InAgS (Cmme)

This crystal was derived from InCuO (Cmme; itself made from Cu2O by substitution) by replacing O by S, then replacing Cu by Ag.

The geometry is from LDA (GPAW, 550 eV cutoff) under symmetry constraints. Values from the machine-learned potential PET-MAD-S 1.6 follow a separate relaxation.

Computing times, on virtual CPUs of a shared server
Method | k-points | One run
LDA (GPAW) | 8×8×7 | 2.1 min on 4 CPUs
PET-MAD-S 1.6 | n/a | under 1 s on 1 CPU
One run is the wall time to compute the 6-atom cell from scratch, at fixed geometry with those k-points, plus any analysis of its bands, orbitals and charges, which differs between methods.

A machine-learned potential finds that this structure, once disturbed, distorts and gains at least 108 meV per atom. The density of states is a broadened average over interpolated bands, and can be 20% or more from the value at the Fermi level itself. In a related crystal, the density of states within 0.4 eV of E_F still moved on a denser k-mesh. The formation energy's elemental references include the S8 molecule.

The crystal is orthorhombic (Cmme). Its primitive cell in extended XYZ format, in Å:
6
Lattice="4.9577 -2.8712 0 4.9577 2.8712 0 0 0 5.7998" pbc="T T T"
S 4.958 1.436 1.111
S 4.958 -1.436 4.689
Ag 4.958 0 2.9
Ag 0 0 2.9
In 2.479 -1.436 0
In 2.479 1.436 0

Method | Formation energy (eV/atom) | Volume per atom (Å³) | Density of states within 0.4 eV of E_F (states/eV per atom)
LDA | 0.026 | 27.52 | 0.22
PET-MAD-S 1.6 | −0.045 | 29.57 | n/a

It has no band gap in LDA. Local-orbital PBE in the program CP2K disagrees on the volume per atom, giving 31.99 Å³.

At 0 K, PET-MAD-S 1.6 finds it unstable, with imaginary vibration at the zone centre (down to 30i cm⁻¹). In LDA it is unstable against its elements.